Crystal record: Cd4SeO3 (P-43m)

This crystal was built from CdSe (F-43m) by replacing 75% of the Se by O in an ordered pattern.

VASP relaxed the cell in r2SCAN, with PBE PAW potentials (O, Se, Cd), a 520 eV cutoff, Gaussian smearing of 0.02 eV. That geometry also served for the hybrid HSE06 (VASP). A copy was also relaxed with PBEsol (VASP) and the machine-learned potential PET-OMat-S.

Computing times, on virtual CPUs of a shared Intel Xeon server
Method | k-points | One run
r2SCAN (VASP) | 5×5×5 | 79 s on 1 CPU
PBEsol (VASP) | 5×5×5 | 29 s on 1 CPU
LAK (VASP) | 5×5×5 | 2.3 min on 1 CPU
HSE06 (VASP) | 3×3×3 | 5.2 min on 2 CPUs
M06-SX (VASP) | 3×3×3 | 4.8 min on 2 CPUs
PET-OMat-S | n/a | under 1 s on 1 CPU
One run is the wall time to compute the 8-atom cell from scratch, at fixed geometry with those k-points, plus any analysis of its bands, orbitals and charges, which differs between methods.

Band gap (eV): r2SCAN gives 0.00, HSE06 gives 0.48, PBEsol gives 0.00
Formation energy (eV/atom): r2SCAN gives −0.989, PBEsol gives −0.830
Volume per atom (Å³): r2SCAN gives 19.00, PBEsol gives 18.72, PET-OMat-S gives 19.68
Bulk modulus (GPa): PBEsol gives 87, PET-OMat-S gives 74
Shear modulus (GPa): PBEsol gives 13, PET-OMat-S gives 15
Debye temperature from elasticity (K): PBEsol gives 180, PET-OMat-S gives 197

It has no band gap in r2SCAN.

At 0 K, r2SCAN finds no imaginary vibration at the zone centre. Its r2SCAN energy of mixing from CdSe and CdO in the F-43m structure is +76 meV/atom.

The crystal is cubic (P-43m). Its primitive cell in POSCAR format:
Cd4SeO3
1.0
0 0 -5.3366
0 -5.3366 0
-5.3366 0 0
O Se Cd
3 1 4
Direct
0.25 0.25 0.25
0.25 0.75 0.75
0.75 0.25 0.75
0.75 0.75 0.25
0.0273 0.0273 0.9727
0.0273 0.4727 0.5273
0.4727 0.0273 0.5273
0.4727 0.4727 0.9727

Cd has 3 O at 2.24 and 1 Se at 2.56 Å.